Relaxed structures from a DFT study of F on Ge's site in GeSi (F-43m)

They can include metastable forms and reference structures, such as a clean host or a free molecule. Learned potentials proposed many of the starting structures, and made any amorphous part.

A periodic cell (FGe63Si64, charge +1), relaxed in r2SCAN:
128
Lattice="-11.0936 0 11.0936 0 11.0936 11.0936 -11.0936 11.0936 0" pbc="T T T"
Ge -5.559 5.554 0.01
Ge -8.3 8.296 0.039
Ge -13.821 11.097 2.733
Ge -5.535 2.76 2.777
Ge -0.022 2.751 2.757
Ge -8.303 5.523 2.791
Ge -2.767 5.536 2.782
Ge -11.052 8.301 2.789
Ge -5.53 8.303 2.79
Ge -8.299 11.047 2.797
Si -4.156 4.151 4.165
Si -6.925 6.922 4.171
Si -9.695 9.689 4.193
Si -12.481 12.471 4.168
Ge -5.547 0.005 5.547
Ge -11.084 5.564 5.527
Ge -13.864 8.334 5.54
Ge -5.553 11.083 5.541
Ge -8.333 13.86 5.544
Ge -8.317 2.761 5.56
Ge -5.54 5.537 5.556
Ge -0.008 5.545 5.554
Ge -8.304 8.304 5.566
Ge -2.764 8.315 5.563
Ge -11.09 11.091 5.552
Ge -13.866 13.862 5.552
Si -6.93 4.151 6.94
Si -9.702 6.925 6.943
Si -4.155 6.927 6.94
Si -12.477 9.708 6.938
Si -6.922 9.699 6.945
Si -15.251 12.474 6.937
Si -9.706 12.472 6.942
Si -12.478 15.245 6.94
Ge -8.313 5.537 8.328
Ge -13.878 5.57 8.309
Ge -16.65 8.334 8.325
Ge -11.089 8.32 8.319
Ge -5.532 8.316 8.331
Ge -13.866 11.091 8.324
Ge -8.313 11.087 8.322
Ge -16.638 13.859 8.324
Ge -11.092 13.86 8.326
Ge -13.867 16.632 8.323
Ge -8.333 16.642 8.325
Ge -8.363 0.006 8.365
Ge -0.016 8.339 8.352
Si -9.722 4.161 9.704
Si -12.484 6.941 9.704
Si -6.93 6.933 9.707
Si -15.252 9.707 9.712
Si -9.707 9.707 9.707
Si -4.152 9.718 9.711
Si -18.025 12.473 9.711
Si -12.479 12.474 9.711
Si -6.934 12.482 9.703
Si -15.25 15.245 9.71
Si -9.706 15.244 9.713
Si -12.479 18.013 9.713
Ge -8.343 2.75 11.078
Ge -5.541 5.547 11.086
Ge -11.098 5.554 11.089
Ge -13.871 8.318 11.098
Ge -8.318 8.323 11.089
Ge -16.639 11.091 11.099
Ge -11.093 11.089 11.097
Ge -5.547 11.099 11.088
Ge -13.865 13.861 11.097
Ge -8.317 13.861 11.098
Ge -11.089 16.633 11.099
Ge -13.831 19.438 11.086
Si -12.482 4.162 12.467
Si -15.245 6.923 12.486
Si -9.715 6.945 12.473
Si -17.997 9.689 12.493
Si -12.484 9.706 12.48
Si -6.936 9.714 12.474
Si -15.249 12.473 12.482
Si -9.709 12.477 12.481
Si -4.152 12.477 12.469
Si -12.477 15.246 12.481
Si -6.925 15.239 12.485
Si -18.037 15.254 12.483
Si -15.245 18.04 12.482
Si -9.689 17.991 12.497
Si -12.414 20.755 12.505
Si -20.724 12.482 12.565
Ge -8.331 5.554 13.857
Ge -11.102 8.321 13.87
Ge -5.547 8.331 13.858
Ge -13.869 11.087 13.873
Ge -8.322 11.095 13.867
Ge -16.648 13.863 13.853
Ge -11.093 13.862 13.87
Ge -13.865 16.645 13.855
Si -9.715 9.713 15.25
Si -20.795 15.251 15.246
Si -15.267 15.264 15.239
Si -18.032 18.036 15.249
Si -12.491 18.03 15.249
Si -15.242 20.801 15.236
Si -12.481 6.932 15.258
Si -15.244 9.698 15.265
Si -18.023 12.489 15.259
Si -12.486 12.482 15.251
Si -6.934 12.478 15.255
Si -9.704 15.239 15.262
Ge -8.331 8.331 16.64
Ge -11.1 11.099 16.638
Ge -13.878 13.878 16.622
Ge -16.648 16.649 16.633
Si -12.478 9.72 18.033
Si -15.277 12.499 18.003
Si -9.722 12.48 18.034
Si -18.04 15.263 18.017
Si -12.502 15.295 17.988
Si -20.797 18.038 18.036
Si -15.267 18.045 18.017
Si -18.046 20.802 18.038
Ge -13.9 11.105 19.381
Ge -16.656 13.878 19.405
Ge -11.108 13.924 19.359
Si -12.588 12.614 20.679
Si -15.28 15.284 20.782
Si -18.024 18.021 20.791
Si -20.769 20.739 20.851
F -11.583 11.703 21.621
Ge -13.907 13.909 22.177

A periodic cell (FGe63Si64, charge -1), relaxed in r2SCAN:
128
Lattice="-11.0936 0 11.0936 0 11.0936 11.0936 -11.0936 11.0936 0" pbc="T T T"
Ge -8.564 11.122 2.615
Ge -0.123 2.701 2.708
Ge -5.547 2.794 2.795
Ge -8.325 5.571 2.787
Ge -2.818 5.608 2.806
Ge -11.087 8.357 2.804
Ge -5.592 8.358 2.776
Ge -13.872 11.122 2.827
Si -4.177 4.19 4.194
Si -6.942 6.956 4.186
Si -9.684 9.703 4.197
Si -12.546 12.52 4.239
Ge -0.016 5.452 5.454
Ge -13.861 8.323 5.543
Ge -8.337 13.832 5.504
Ge -8.326 2.787 5.564
Ge -2.822 2.809 5.62
Ge -11.088 5.567 5.557
Ge -5.557 5.576 5.58
Ge -8.302 8.341 5.6
Ge -11.107 11.1 5.555
Si -12.492 9.716 6.945
Si -9.713 12.479 6.939
Si -6.947 4.18 6.957
Si -9.702 6.945 6.961
Si -4.152 6.96 6.961
Si -6.896 9.723 6.973
Si -15.3 12.487 6.973
Si -12.488 15.276 6.966
Ge -11.101 2.808 8.342
Ge -11.104 8.333 8.334
Ge -13.887 11.099 8.332
Ge -8.315 11.106 8.337
Ge -11.096 13.87 8.331
Ge -5.597 2.778 8.363
Ge -8.307 5.579 8.357
Ge -5.483 8.368 8.378
Ge -13.864 16.68 8.364
Si -9.695 4.173 9.715
Si -12.495 6.94 9.711
Si -6.899 6.963 9.729
Si -15.282 9.711 9.71
Si -9.706 9.714 9.718
Si -18.102 12.484 9.742
Si -12.492 12.485 9.716
Si -6.915 12.485 9.718
Si -15.265 15.264 9.716
Si -9.698 15.251 9.71
Si -12.443 18.076 9.73
Si -4.056 9.759 9.757
Ge -8.572 2.596 11.148
Ge -13.873 2.821 11.109
Ge -11.113 5.548 11.097
Ge -13.889 8.329 11.094
Ge -8.315 8.332 11.108
Ge -16.683 11.093 11.095
Ge -11.097 11.103 11.102
Ge -5.513 11.114 11.111
Ge -13.881 13.872 11.103
Ge -8.307 13.874 11.103
Ge -16.636 16.646 11.121
Ge -11.079 16.648 11.097
Ge -5.534 16.627 11.092
Ge -13.656 19.607 11.175
Si -21.578 12.14 12.19
Si -18.116 15.169 12.424
Si -12.544 4.224 12.516
Si -9.716 6.931 12.475
Si -15.293 6.965 12.488
Si -18.098 9.732 12.482
Si -12.492 9.712 12.48
Si -6.913 9.719 12.482
Si -15.28 12.477 12.476
Si -9.701 12.488 12.486
Si -4.145 12.511 12.509
Si -12.478 15.26 12.478
Si -6.934 15.269 12.497
Si -9.714 18.049 12.489
Si -15.158 18.095 12.454
Si -12.195 21.14 12.592
Ge -8.337 5.506 13.833
Ge -16.694 13.854 13.846
Ge -16.615 19.406 13.847
Ge -11.1 8.325 13.863
Ge -13.881 11.1 13.866
Ge -8.308 11.103 13.87
Ge -11.091 13.878 13.871
Ge -13.867 16.645 13.866
Si -20.828 15.148 15.149
Si -9.702 9.707 15.242
Si -18.113 12.427 15.165
Si -12.48 12.481 15.249
Si -15.273 15.234 15.225
Si -18.015 17.992 15.202
Si -12.475 18.032 15.246
Si -12.488 6.958 15.272
Si -15.265 9.714 15.26
Si -6.935 12.494 15.268
Si -9.707 15.267 15.263
Si -15.255 20.795 15.254
Ge -8.304 8.289 16.589
Ge -16.643 11.113 16.642
Ge -11.084 11.097 16.636
Ge -5.54 11.093 16.63
Ge -13.869 13.873 16.632
Ge -16.64 16.626 16.621
Ge -13.864 8.359 16.673
Si -20.763 17.897 17.895
Si -9.725 12.495 18.037
Si -18.015 15.203 17.986
Si -12.478 15.258 18.016
Si -15.251 18.018 18.008
Si -18.012 20.775 17.983
Si -12.447 9.728 18.064
Si -15.169 12.459 18.076
Ge -22.147 19.259 19.251
Ge -8.284 11.09 19.354
Ge -16.618 13.848 19.401
Ge -19.395 16.591 19.377
Ge -13.867 16.642 19.404
Ge -16.638 19.401 19.396
Ge -13.673 11.173 19.583
Si -20.629 20.541 20.537
Si -15.255 15.254 20.789
Si -17.999 17.974 20.769
Si -12.219 12.58 21.102
F -21.774 21.321 21.41
Ge -19.362 19.35 22.162

A periodic cell (FGe63Si64, charge -3), relaxed in r2SCAN:
128
Lattice="-11.0936 0 11.0936 0 11.0936 11.0936 -11.0936 11.0936 0" pbc="T T T"
Ge -2.672 2.653 0.075
Ge -2.798 5.578 2.806
Ge -5.576 8.34 2.773
Si -9.75 9.742 4.073
Si -4.191 4.174 4.179
Si -6.962 6.948 4.16
Si -12.515 12.505 4.152
Ge -8.371 8.359 5.504
Ge -11.114 11.104 5.521
Ge -11.096 16.615 5.54
Ge -2.798 2.782 5.564
Ge -5.578 5.561 5.564
Ge -2.771 8.348 5.597
Si -9.726 6.946 6.905
Si -12.486 9.707 6.924
Si -6.957 9.714 6.904
Si -9.717 12.475 6.921
Si -12.502 15.263 6.948
Si -6.966 4.17 6.954
Si -4.184 6.95 6.951
Si -15.28 12.488 6.953
Ge -5.579 2.78 8.345
Ge -8.364 5.561 8.328
Ge -2.784 5.572 8.341
Ge -11.108 8.317 8.321
Ge -5.578 8.347 8.325
Ge -19.395 11.097 8.308
Ge -13.878 11.09 8.319
Ge -8.329 11.097 8.32
Ge -5.495 13.818 8.328
Ge -11.105 13.863 8.315
Ge -8.293 16.585 8.303
Si -9.736 4.135 9.683
Si -12.483 6.917 9.715
Si -6.953 6.938 9.703
Si -15.257 9.7 9.713
Si -9.713 9.702 9.709
Si -4.154 9.722 9.681
Si -18.066 12.497 9.744
Si -12.492 12.479 9.709
Si -6.927 12.47 9.715
Si -9.712 15.242 9.709
Si -15.267 15.263 9.716
Si -12.492 18.062 9.732
Ge -8.399 2.766 11.139
Ge -11.101 5.524 11.108
Ge -5.564 5.56 11.105
Ge -13.87 8.31 11.101
Ge -8.332 8.318 11.111
Ge -2.767 8.397 11.127
Ge -16.656 11.09 11.095
Ge -11.103 11.089 11.102
Ge -5.537 11.091 11.111
Ge -13.879 13.868 11.101
Ge -8.323 13.858 11.101
Ge -5.446 16.523 11.098
Ge -11.098 16.648 11.092
Si -21.143 12.476 12.241
Si -12.517 21.175 12.246
Si -12.515 4.183 12.532
Si -15.273 6.935 12.489
Si -9.721 6.924 12.494
Si -18.072 9.717 12.473
Si -12.49 9.702 12.496
Si -6.937 9.708 12.493
Si -15.263 12.475 12.49
Si -9.715 12.478 12.495
Si -4.205 12.51 12.54
Si -18.04 15.237 12.474
Si -12.486 15.256 12.486
Si -6.957 15.266 12.493
Si -15.236 18.04 12.468
Si -9.732 18.074 12.468
Ge -19.581 11.176 13.7
Ge -11.194 19.594 13.688
Ge -11.097 2.791 13.868
Ge -11.101 8.316 13.888
Ge -13.875 11.092 13.886
Ge -8.33 11.089 13.887
Ge -2.829 11.094 13.894
Ge -16.652 13.864 13.877
Ge -11.106 13.865 13.882
Ge -5.606 13.881 13.905
Ge -19.416 16.626 13.875
Ge -13.873 16.646 13.873
Ge -8.362 16.666 13.866
Ge -16.634 19.408 13.872
Si -18.083 12.429 15.169
Si -12.448 18.092 15.159
Si -12.495 6.947 15.29
Si -15.264 9.699 15.269
Si -9.718 9.706 15.28
Si -12.484 12.474 15.281
Si -6.974 12.486 15.298
Si -20.803 15.234 15.261
Si -15.232 15.226 15.273
Si -9.721 15.261 15.269
Si -18.019 18.013 15.251
Si -15.269 20.796 15.283
Ge -16.652 11.116 16.63
Ge -19.399 13.835 16.618
Ge -16.628 16.622 16.644
Ge -11.134 16.659 16.622
Ge -19.407 19.396 16.642
Ge -13.852 19.395 16.621
Ge -11.101 11.089 16.686
Ge -13.857 13.851 16.696
Ge -8.373 13.86 16.693
Ge -16.657 22.18 16.657
Si -17.991 15.194 18.022
Si -20.783 17.971 18.004
Si -15.21 17.989 18.026
Si -18.018 20.779 18.038
Si -12.503 9.744 18.107
Si -15.184 12.396 18.086
Si -9.77 12.502 18.112
Si -12.408 15.189 18.082
Ge -13.835 16.585 19.421
Ge -22.171 19.353 19.361
Ge -16.605 19.38 19.401
Ge -13.713 11.191 19.63
Ge -11.224 13.702 19.633
Si -20.52 20.501 20.64
Si -15.135 15.124 20.832
Si -17.893 17.88 20.769
Si -12.124 12.089 21.527
F -21.395 21.193 21.832
Ge -19.233 19.232 22.169

A periodic cell (FGe63Si64, charge -2, atomic moments summing to 0.5 μB), relaxed in r2SCAN:
128
Lattice="-11.0936 0 11.0936 0 11.0936 11.0936 -11.0936 11.0936 0" pbc="T T T"
Ge -0.034 2.708 2.721
Ge -5.561 2.781 2.792
Ge -8.34 5.573 2.777
Ge -2.794 5.565 2.787
Ge -5.577 8.34 2.772
Ge -13.896 11.091 2.822
Si -9.704 9.709 4.149
Si -4.177 4.174 4.182
Si -6.947 6.948 4.176
Si -12.523 12.503 4.189
Ge -0.009 5.473 5.481
Ge -11.104 11.097 5.537
Ge -8.323 13.838 5.513
Ge -8.344 2.779 5.567
Ge -2.802 2.786 5.585
Ge -11.109 5.565 5.551
Ge -5.561 5.561 5.567
Ge -8.329 8.34 5.566
Ge -2.774 8.341 5.566
Si -9.709 6.935 6.945
Si -12.489 9.711 6.931
Si -6.919 9.713 6.948
Si -9.712 12.475 6.928
Si -6.953 4.171 6.952
Si -4.165 6.951 6.951
Si -15.292 12.485 6.959
Si -12.495 15.267 6.954
Ge -11.106 8.323 8.325
Ge -13.884 11.093 8.322
Ge -8.32 11.099 8.328
Ge -11.099 13.864 8.321
Ge -5.585 2.777 8.354
Ge -8.333 5.555 8.352
Ge -2.773 5.579 8.352
Ge -5.52 8.352 8.357
Si -9.71 4.135 9.717
Si -12.489 6.925 9.71
Si -6.92 6.943 9.718
Si -15.272 9.705 9.709
Si -9.711 9.707 9.712
Si -4.095 9.732 9.731
Si -18.084 12.496 9.748
Si -12.493 12.481 9.71
Si -6.92 12.478 9.713
Si -9.704 15.248 9.705
Si -15.268 15.267 9.715
Si -12.469 18.074 9.73
Ge -13.842 2.753 11.092
Ge -11.109 5.529 11.097
Ge -13.882 8.315 11.093
Ge -8.322 8.323 11.104
Ge -16.668 11.092 11.092
Ge -11.102 11.095 11.1
Ge -5.521 11.104 11.105
Ge -13.879 13.873 11.098
Ge -8.312 13.868 11.098
Ge -5.519 16.601 11.095
Ge -16.636 16.656 11.121
Ge -11.086 16.651 11.088
Ge -19.565 13.764 11.177
Ge -13.729 19.568 11.176
Si -21.246 12.238 12.254
Si -18.069 15.212 12.44
Si -15.187 18.078 12.447
Si -12.513 4.166 12.503
Si -15.277 6.94 12.489
Si -9.716 6.921 12.476
Si -18.073 9.727 12.484
Si -12.492 9.702 12.482
Si -6.921 9.713 12.479
Si -15.271 12.478 12.478
Si -9.707 12.483 12.485
Si -4.155 12.499 12.511
Si -12.48 15.263 12.476
Si -6.944 15.265 12.497
Si -9.729 18.062 12.484
Si -12.314 21.137 12.468
Ge -19.568 11.146 13.754
Ge -11.143 19.5 13.827
Ge -11.1 8.312 13.867
Ge -13.879 11.094 13.868
Ge -8.316 11.094 13.872
Ge -16.672 13.862 13.857
Ge -11.097 13.874 13.87
Ge -19.424 16.609 13.851
Ge -13.869 16.652 13.863
Ge -16.623 19.407 13.854
Si -9.711 9.704 15.25
Si -18.074 12.432 15.192
Si -20.824 15.18 15.19
Si -15.257 15.238 15.235
Si -18.02 18.005 15.221
Si -12.463 18.048 15.222
Si -12.492 6.938 15.267
Si -15.267 9.706 15.259
Si -12.483 12.479 15.255
Si -6.948 12.487 15.276
Si -9.716 15.268 15.263
Si -15.279 20.803 15.274
Ge -8.312 8.298 16.611
Ge -16.645 11.11 16.641
Ge -11.093 11.091 16.646
Ge -13.871 13.867 16.646
Ge -16.639 16.627 16.628
Ge -13.866 19.409 16.629
Ge -16.662 22.177 16.657
Si -20.777 17.92 17.925
Si -18.012 15.207 18.001
Si -12.467 15.241 18.032
Si -15.244 18.013 18.016
Si -18.043 20.786 18.027
Si -12.474 9.721 18.056
Si -15.197 12.441 18.058
Si -9.746 12.499 18.053
Ge -22.164 19.282 19.271
Ge -8.322 11.105 19.4
Ge -16.613 13.844 19.405
Ge -19.394 16.597 19.385
Ge -13.868 16.622 19.413
Ge -16.636 19.397 19.401
Ge -13.738 11.162 19.538
Ge -11.154 13.841 19.481
Si -20.628 20.524 20.579
Si -15.233 15.22 20.811
Si -17.977 17.956 20.779
Si -12.266 12.404 21.088
F -21.753 21.16 21.568
Ge -19.329 19.328 22.168

A periodic cell (FGe63Si64, atomic moments summing to 0.4 μB), relaxed in r2SCAN:
128
Lattice="-11.0936 0 11.0936 0 11.0936 11.0936 -11.0936 11.0936 0" pbc="T T T"
Ge -5.567 5.565 0.008
Ge -8.325 8.29 0.04
Ge -5.516 2.745 2.775
Ge -2.769 5.542 2.781
Ge -11.047 8.295 2.764
Ge -5.538 8.308 2.788
Ge -8.305 11.071 2.79
Si -12.465 12.461 4.13
Si -4.15 4.146 4.165
Si -6.926 6.915 4.168
Si -9.692 9.687 4.173
Ge -11.082 5.573 5.516
Ge -13.862 8.336 5.524
Ge -11.085 11.088 5.539
Ge -13.858 13.836 5.532
Ge -8.318 2.742 5.577
Ge -5.54 5.532 5.553
Ge -8.304 8.308 5.558
Ge -2.767 8.315 5.563
Ge -11.097 16.646 5.56
Si -6.929 4.146 6.942
Si -9.7 6.928 6.938
Si -4.153 6.916 6.94
Si -12.477 9.708 6.927
Si -6.917 9.7 6.937
Si -15.257 12.471 6.932
Si -9.701 12.475 6.928
Si -12.478 15.23 6.923
Ge -11.106 2.862 8.248
Ge -8.313 5.541 8.326
Ge -13.883 5.584 8.302
Ge -11.088 8.325 8.313
Ge -5.528 8.316 8.326
Ge -13.869 11.086 8.318
Ge -8.311 11.091 8.313
Ge -16.661 13.835 8.331
Ge -11.09 13.854 8.319
Ge -13.875 16.6 8.315
Ge -8.333 16.645 8.324
Ge -11.108 19.418 8.364
Si -9.718 4.171 9.71
Si -6.926 6.935 9.706
Si -12.486 6.95 9.7
Si -15.262 9.707 9.708
Si -9.7 9.709 9.703
Si -4.139 9.712 9.706
Si -18.063 12.459 9.725
Si -12.48 12.47 9.706
Si -6.926 12.479 9.699
Si -15.266 15.229 9.709
Si -9.704 15.239 9.708
Si -12.491 17.985 9.694
Ge -8.344 2.766 11.102
Ge -13.922 2.85 11.085
Ge -11.097 5.569 11.089
Ge -13.875 8.324 11.097
Ge -8.311 8.327 11.091
Ge -16.65 11.087 11.101
Ge -11.091 11.088 11.094
Ge -5.533 11.097 11.084
Ge -13.869 13.853 11.095
Ge -8.312 13.856 11.094
Ge -16.627 16.648 11.091
Ge -11.089 16.623 11.096
Ge -13.808 19.431 11.078
Si -12.234 20.763 12.321
Si -12.474 4.173 12.473
Si -15.25 6.929 12.486
Si -9.708 6.951 12.479
Si -18.018 9.687 12.492
Si -12.483 9.708 12.482
Si -6.924 9.716 12.475
Si -20.761 12.476 12.541
Si -15.26 12.474 12.483
Si -9.702 12.472 12.482
Si -4.122 12.464 12.463
Si -12.478 15.239 12.479
Si -6.912 15.224 12.484
Si -18.037 15.268 12.476
Si -15.228 18.048 12.467
Si -9.676 17.963 12.507
Ge -13.724 22.149 13.732
Ge -11.087 2.778 13.859
Ge -8.319 5.569 13.867
Ge -11.096 8.329 13.876
Ge -5.529 8.333 13.855
Ge -13.874 11.088 13.872
Ge -8.312 11.094 13.873
Ge -16.651 13.873 13.854
Ge -11.092 13.855 13.87
Ge -13.861 16.645 13.851
Ge -8.295 16.588 13.892
Si -20.801 15.273 15.25
Si -15.265 15.268 15.237
Si -12.479 18.039 15.232
Si -15.202 20.821 15.197
Si -12.479 6.934 15.26
Si -15.249 9.699 15.267
Si -9.71 9.717 15.261
Si -18.029 12.488 15.25
Si -12.488 12.478 15.255
Si -6.923 12.475 15.262
Si -9.702 15.222 15.273
Si -18.024 18.054 15.255
Ge -16.652 11.096 16.627
Ge -19.422 13.874 16.631
Ge -13.878 13.883 16.622
Ge -16.646 16.656 16.633
Ge -16.638 22.173 16.642
Ge -8.331 8.334 16.657
Ge -11.105 11.096 16.65
Si -12.48 9.71 18.045
Si -15.28 12.498 17.997
Si -18.039 15.268 18.017
Si -12.504 15.316 17.975
Si -20.811 18.041 18.045
Si -15.271 18.062 18.011
Si -9.727 12.464 18.062
Si -18.086 20.823 18.078
Ge -13.901 11.12 19.377
Ge -16.653 13.883 19.401
Ge -16.666 19.429 19.418
Ge -19.553 22.148 19.557
Si -12.622 12.681 20.646
Si -15.291 15.305 20.778
Si -18.041 18.031 20.802
Si -20.962 20.742 21.029
F -11.639 11.772 21.579

A periodic cell (FGe63Si64, charge +1), relaxed in r2SCAN:
128
Lattice="-11.0936 0 11.0936 0 11.0936 11.0936 -11.0936 11.0936 0" pbc="T T T"
Ge -2.728 2.732 0.016
Ge -5.545 5.548 0.005
Ge -2.743 0.024 2.741
Ge -11.077 8.347 2.749
Ge -2.777 5.533 2.767
Ge -5.559 8.314 2.766
Si -4.159 4.151 4.158
Si -6.935 6.926 4.156
Si -9.699 9.722 4.164
Si -12.46 12.483 4.164
Ge -5.546 0.007 5.544
Ge -11.085 5.542 5.543
Ge -5.552 5.532 5.541
Ge -8.324 8.31 5.54
Ge -2.789 8.299 5.528
Ge -13.869 13.852 5.542
Ge -13.855 8.328 5.55
Ge -11.083 11.095 5.557
Ge -5.529 11.083 5.567
Ge -8.304 13.875 5.572
Ge -11.099 16.65 5.569
Si -6.937 4.15 6.931
Si -9.706 6.929 6.934
Si -4.167 6.92 6.926
Si -12.471 9.712 6.941
Si -6.939 9.699 6.93
Si -15.251 12.474 6.937
Si -9.699 12.484 6.944
Si -12.483 15.24 6.932
Ge -11.073 2.742 8.338
Ge -13.854 5.546 8.329
Ge -8.327 5.53 8.316
Ge -2.791 5.519 8.309
Ge -16.637 8.329 8.329
Ge -11.085 8.317 8.323
Ge -5.562 8.297 8.308
Ge -0.033 8.304 8.305
Ge -2.786 11.047 8.302
Ge -13.862 11.092 8.326
Ge -8.314 11.087 8.322
Ge -16.651 13.85 8.317
Ge -11.09 13.865 8.326
Ge -5.534 13.865 8.334
Ge -8.319 16.65 8.335
Si -9.709 4.157 9.72
Si -12.472 6.938 9.713
Si -6.94 6.917 9.706
Si -15.248 9.712 9.716
Si -9.701 9.705 9.71
Si -4.188 9.69 9.693
Si -18.032 12.47 9.716
Si -12.475 12.478 9.713
Si -6.932 12.478 9.707
Si -15.264 15.235 9.706
Si -9.705 15.253 9.712
Si -12.494 17.994 9.688
Ge -11.086 5.55 11.1
Ge -13.863 8.318 11.1
Ge -8.315 8.311 11.091
Ge -2.795 8.293 11.053
Ge -19.462 8.371 11.093
Ge -16.637 11.094 11.102
Ge -11.089 11.087 11.097
Ge -5.548 11.085 11.089
Ge -19.396 13.88 11.097
Ge -13.868 13.859 11.096
Ge -8.318 13.861 11.094
Ge -16.64 16.629 11.092
Ge -11.096 16.638 11.093
F -21.705 11.576 11.819
Si -12.461 4.159 12.486
Si -15.252 6.934 12.483
Si -9.7 6.936 12.486
Si -18.034 9.721 12.483
Si -12.476 9.705 12.484
Si -6.934 9.704 12.476
Si -15.251 12.48 12.488
Si -9.705 12.478 12.479
Si -4.167 12.478 12.472
Si -12.48 15.25 12.477
Si -18.018 15.259 12.5
Si -6.933 15.254 12.475
Si -15.263 18.013 12.488
Si -9.707 18.029 12.472
Si -12.551 20.729 12.47
Si -20.69 12.593 12.632
Ge -11.094 8.311 13.87
Ge -5.539 8.327 13.862
Ge -19.357 11.109 13.925
Ge -13.868 11.085 13.87
Ge -8.32 11.087 13.863
Ge -22.17 13.923 13.926
Ge -16.625 13.871 13.881
Ge -11.095 13.861 13.864
Ge -5.546 13.867 13.859
Ge -13.855 16.645 13.865
Ge -8.32 16.639 13.858
Ge -19.404 16.652 13.879
Si -12.481 6.92 15.247
Si -15.262 9.7 15.247
Si -9.708 9.705 15.249
Si -6.932 12.478 15.244
Si -9.706 15.253 15.244
Si -12.48 18.037 15.25
Si -15.237 20.793 15.245
Si -17.986 12.495 15.298
Si -12.48 12.476 15.25
Si -20.777 15.289 15.297
Si -15.242 15.263 15.264
Si -18.017 18.038 15.261
Ge -8.323 8.326 16.646
Ge -11.097 11.085 16.634
Ge -13.857 13.862 16.645
Ge -8.318 13.865 16.627
Ge -16.631 16.649 16.65
Si -12.493 9.686 17.995
Si -15.249 12.488 18.03
Si -9.705 12.478 18.008
Si -12.481 15.246 18.036
Si -18.012 15.266 18.046
Si -20.792 18.026 18.03
Si -15.245 18.032 18.035
Si -18.034 20.793 18.039
Ge -8.359 11.104 19.436
Si -12.516 12.44 20.737
Si -15.23 15.244 20.802
Si -18.035 18.049 20.803
Si -20.874 20.791 20.758

A periodic cell (FGe26Si27, charge +1), relaxed in r2SCAN:
54
Lattice="-8.3202 0 8.3202 0 8.3202 8.3202 -8.3202 8.3202 0" pbc="T T T"
Ge -2.757 2.8 0.056
Ge -5.512 2.736 2.783
Si -4.144 4.155 4.149
Si -6.941 6.927 4.126
Si -9.696 9.69 4.139
Ge -8.239 2.797 5.54
Ge -11.068 5.534 5.545
Ge -5.509 5.579 5.508
Ge -8.305 8.311 5.527
Ge -11.099 11.054 5.516
Ge -5.529 11.058 5.537
Ge -8.315 13.816 5.543
Ge -2.69 8.294 5.606
Si -6.898 4.228 6.913
Si -9.696 6.942 6.919
Si -4.125 6.92 6.945
Si -12.476 9.687 6.918
Si -6.916 9.681 6.925
Si -9.704 12.415 6.91
Ge -5.517 2.811 8.26
Ge -8.301 5.577 8.312
Ge -11.089 8.309 8.309
Ge -5.517 8.31 8.311
Ge -8.306 11.056 8.311
Ge -11.072 13.813 8.299
Ge -5.537 13.813 8.321
F -8.242 0.99 8.387
Si -15.309 9.855 9.626
Si -9.7 4.229 9.716
Si -12.492 6.928 9.674
Si -6.906 6.942 9.706
Si -9.692 9.679 9.7
Si -4.133 9.682 9.71
Si -6.908 12.416 9.711
Si -12.465 12.455 9.725
Si -9.652 15.155 9.653
Ge -13.943 8.31 10.994
Ge -11.022 16.612 11.035
Ge -8.351 2.813 11.097
Ge -11.108 5.581 11.103
Ge -8.303 8.307 11.096
Ge -11.079 11.056 11.089
Ge -8.297 13.813 11.082
Ge -13.851 13.858 11.083
Si -9.67 6.92 12.49
Si -12.476 9.678 12.462
Si -6.906 9.682 12.481
Si -9.712 12.445 12.482
Si -15.212 12.459 12.472
Si -12.46 15.221 12.475
Ge -13.901 16.612 13.911
Si -12.454 12.449 15.221
Si -9.652 9.836 15.285
Si -15.284 15.159 15.286

A periodic cell (FGe26Si27, charge -1), relaxed in r2SCAN:
54
Lattice="-8.3202 0 8.3202 0 8.3202 8.3202 -8.3202 8.3202 0" pbc="T T T"
Ge -2.847 5.466 2.648
Ge -5.55 8.274 2.775
Si -4.179 4.085 4.094
Si -6.947 6.878 4.134
Si -9.661 9.68 4.142
Ge -2.832 2.667 5.491
Ge -5.557 5.467 5.504
Ge -2.796 8.239 5.454
Ge -8.301 8.275 5.545
Ge -0.119 5.625 5.647
Ge -5.512 11.084 5.585
Si -6.945 4.1 6.915
Si -9.701 6.903 6.935
Si -4.158 6.864 6.879
Si -6.918 9.668 6.93
Si -9.77 12.372 6.887
Si -12.536 9.67 6.953
Ge -8.309 5.5 8.313
Ge -11.125 8.271 8.311
Ge -5.519 8.255 8.29
Ge -8.336 11.04 8.302
Ge -11.06 13.827 8.289
Ge -13.789 11.17 8.362
F -16.286 9.335 9.034
Si -9.412 15.146 9.427
Si -12.585 6.874 9.616
Si -4.061 9.614 9.641
Si -9.684 4.071 9.672
Si -6.921 6.897 9.694
Si -9.725 9.657 9.688
Si -6.897 12.419 9.66
Si -12.427 12.533 9.767
Si -15.088 9.986 9.977
Ge -5.498 10.994 10.996
Ge -10.915 16.575 10.968
Ge -8.337 8.262 11.068
Ge -11.086 11.054 11.096
Ge -8.304 13.771 11.056
Ge -13.838 13.91 11.153
Ge -16.588 11.275 11.298
Si -9.783 6.838 12.368
Si -6.91 9.666 12.418
Si -12.495 9.684 12.472
Si -9.704 12.435 12.493
Si -12.462 15.28 12.552
Si -15.204 12.636 12.677
Ge -8.311 10.997 13.825
Ge -11.09 13.821 13.883
Ge -5.766 8.306 14.036
Si -9.472 9.316 15.134
Si -12.43 12.439 15.321
Si -16.117 15.656 15.566
Ge -10.912 10.877 16.541
Ge -14.094 13.959 16.47
